Computed properties of Ta3Nb2V2N7 (P3m1)

The starting structure is that of NbN (P-6m2), with 3/7 of the Nb replaced by Ta and 2/7 of the Nb replaced by V in one ordered arrangement.

Our DFT code relaxed the cell in r2SCAN, with our DFT code's soft PAW datasets, plane waves to 500 eV, Gaussian smearing of 0.02 eV. A copy was also relaxed with PBEsol (our DFT code) and the machine-learned potential PET-OMat-S.

Computing times, on virtual CPUs of a shared AMD EPYC server
Method | k-points | One run
r2SCAN (our DFT code) | 10×10×1 | 40 s on 1 CPU
r2SCAN (VASP) | 10×10×1 | not given
PBEsol (our DFT code) | 10×10×1 | 25 s on 1 CPU
r2SCAN+D3(BJ) (our DFT code) | 10×10×1 | 66 s on 1 CPU
HSE06 (our DFT code) | 4×4×1 | 50 s on 1 CPU
LC-ωPBE (VASP) | 6×6×1 | not given
HSE06 (VASP) | 4×4×1 | not given
PET-OMat-S | n/a | under 1 s on 1 CPU
PBEsol+DMFT (w2dynamics) | 14×14×2 | not given
One run is the wall time to compute the 14-atom cell from scratch, at fixed geometry with those k-points, plus any analysis of its bands, orbitals and charges, which differs between methods. Semilocal runs correct the energies, forces and stresses of HSE06 (our DFT code) and HSE06 (VASP) for a coarse k-mesh, and a single run's time leaves them out. DMFT's k-points and times are for primitive cells, which can have fewer atoms, and one run covers its bands and all the iterations of its loop.

Property | Method and value
Formation energy (eV/atom) | r2SCAN gives −1.293, PBEsol gives −1.296, PET-OMat-S gives −1.147
Bulk modulus (GPa) | PBEsol gives 347, PET-OMat-S gives 320
Shear modulus (GPa) | PBEsol gives 244, PET-OMat-S gives 210

The hybrid LC-ωPBE in our DFT code has no result, as its electronic state failed the program's own checks.

At 0 K, PBEsol finds no imaginary vibration at the zone centre.

data_Ta3Nb2V2N7
_symmetry_space_group_name_H-M 'P3m1'
_symmetry_Int_Tables_number 156
_cell_length_a 2.897
_cell_length_b 2.897
_cell_length_c 19.672
_cell_angle_alpha 90
_cell_angle_beta 90
_cell_angle_gamma 120
loop_
_atom_site_label
_atom_site_fract_x
_atom_site_fract_y
_atom_site_fract_z
N1 0 0 0.0044
N2 0 0 0.1512
N3 0 0 0.2839
N4 0 0 0.4303
N5 0 0 0.5623
N6 0 0 0.71
N7 0 0 0.8578
V1 0.3333 0.6667 0.2176
V2 0.3333 0.6667 0.4968
Nb1 0.3333 0.6667 0.6361
Nb2 0.3333 0.6667 0.7835
Ta1 0.3333 0.6667 0.0783
Ta2 0.3333 0.6667 0.3572
Ta3 0.3333 0.6667 0.9307